Crystal record: Zr2Ti2Ru3N7 (R3m)

Zr2Ti2Ru3N7 was built from Zr2Ti2Cr3N7 (R3m; itself made from TiN by substitution) by replacing Cr by Ru.

How was it computed?
We optimised the atoms and lattice with plane-wave PBEsol, keeping the symmetry. We then ran the hybrid HSE06 on the result. For comparison we relaxed it with the machine-learned potential PET-OMat-S.

Computing times, on virtual CPUs of a shared AMD EPYC server
Method | k-points | One run
PBEsol | 11×11×11 | 2.8 min on 1 CPU
r2SCAN | 11×11×11 | 3 min on 1 CPU
HSE06 | 10×10×10 | 83 s on 16 CPUs
PET-OMat-S | n/a | under 1 s on 1 CPU
One run is the wall time to compute the 14-atom cell from scratch, at fixed geometry with those k-points, plus any analysis of its bands, orbitals and charges, which differs between methods.

HSE06 tends to make a metal's bands too wide and its moments too large, so a GGA is often nearer to measurement. The density of states is a broadened average over interpolated bands, and can be 20% or more from the value at the Fermi level itself.

What does the calculation predict?
Formation energy (eV/atom): PBEsol gives −0.871, PET-OMat-S gives −0.786
Volume per atom (Å³): PBEsol gives 10.09, PET-OMat-S gives 10.38
Bulk modulus (GPa): PET-OMat-S gives 263
Density of states within 0.4 eV of E_F (states/eV per atom): PBEsol gives 0.36, HSE06 gives 0.21

It has no band gap in PBEsol. It has none in HSE06 either.

What is known of its stability?
At 0 K, PET-OMat-S finds no imaginary vibration in a supercell of 56 atoms.

Where are the atoms?
data_Zr2Ti2Ru3N7
_symmetry_space_group_name_H-M 'R3m'
_symmetry_Int_Tables_number 160
_cell_length_a 3.168
_cell_length_b 3.168
_cell_length_c 48.777
_cell_angle_alpha 90
_cell_angle_beta 90
_cell_angle_gamma 120
loop_
_atom_site_label
_atom_site_fract_x
_atom_site_fract_y
_atom_site_fract_z
N1 0 0 0.6509
N2 0 0 0.9298
N3 0 0 0.2083
N4 0 0 0.4955
N5 0 0 0.7855
N6 0 0 0.0724
N7 0 0 0.3625
Ti1 0 0 0.8489
Ti2 0 0 0.4259
Ru1 0 0 0.0012
Ru2 0 0 0.1411
Ru3 0 0 0.7188
Zr1 0 0 0.2905
Zr2 0 0 0.5686